Relaxed structures: HfZrTi2O8

In HfZrTi2O8, every Ti atom was replaced by Si, Ge, Nb or Sn. Each began in the structure of HfZrTi2O8, and the atoms and the lattice relaxed within its symmetry.

HfZrSi2O8 (C2/m), unstable to distortion according to a learned potential, relaxed in PBE (VASP):
{"group": "C2/m", "cell": {"a": 9.178, "b": 5.956, "c": 4.59, "beta": 91.74}, "sites": [["Hf", "2a", 0, 0, 0], ["O", "4i", 0.1609, 0, 0.6806], ["O", "4i", 0.161, 0.5, 0.6755], ["O", "8j", 0.1107, 0.2479, 0.2215], ["Si", "4f", 0.25, 0.25, 0.5], ["Zr", "2b", 0, 0.5, 0]]}

HfZrSn2O8 (C2/m), held on the lattice of HfZrTi2O8, relaxed in PBE (VASP):
{"group": "C2/m", "cell": {"a": 9.513, "b": 6.246, "c": 4.756, "beta": 90.54}, "sites": [["Hf", "2a", 0, 0, 0], ["O", "4i", 0.1511, 0.5, 0.6924], ["O", "4i", 0.1517, 0, 0.697], ["O", "8j", 0.0992, 0.2479, 0.196], ["Sn", "4f", 0.25, 0.25, 0.5], ["Zr", "2b", 0, 0.5, 0]]}
